Crystal record: Pt3NiV2Si2 (Pm)

This crystal was modelled from Pt3NiGe2Si2 (Pm; itself made from PtSi by substitution) by replacing Ge by V.

Method
We optimised the atoms and lattice with plane-wave PBE in VASP, keeping the symmetry. We then ran r2SCAN (VASP) on the result.

Computing times, on virtual CPUs of a shared server
Method | k-points | One run
PBE (VASP) | 7×11×6 | 3.4 min on 16 CPUs
r2SCAN (VASP) | 7×11×6 | 9.6 min on 16 CPUs
One run is the wall time to compute the 8-atom cell from scratch, at fixed geometry with those k-points, plus any analysis of its bands, orbitals and charges, which differs between methods.

The cell's proportions changed by 46% as it relaxed. The density of states is a broadened average over interpolated bands, and can be 20% or more from the value at the Fermi level itself. The spins were started parallel, and another order may lie lower.

Structure
The crystal is monoclinic (Pm). Its primitive cell in JSON:
{"lattice_angstrom": [[5.3119, 0.0, 0.0108], [0.0, 4.3173, 0.0], [0.012, 0.0, 4.9331]], "species": ["Si", "Si", "Ni", "V", "V", "Pt", "Pt", "Pt"], "fractional": [[0.6294, 0.0, 0.0333], [0.0523, 0.0, 0.4836], [0.0648, 0.0, 0.9488], [0.3003, 0.5, 0.7515], [0.823, 0.5, 0.7454], [0.5278, 0.0, 0.564], [0.5495, 0.5, 0.2257], [0.0528, 0.5, 0.2476]]}

Properties
Method | Formation energy (eV/atom) | Spin moment per atom (μB) | Volume per atom (Å³) | Density of states at E_F (states/eV per atom)
PBE | −0.485 | 0.08 | 14.14 | 0.78
r2SCAN | n/a | 0.49 | n/a | 0.53

It has no band gap in PBE. The machine-learned potential SevenNet-l3i5 has no result, as it relaxes the crystal to another structure.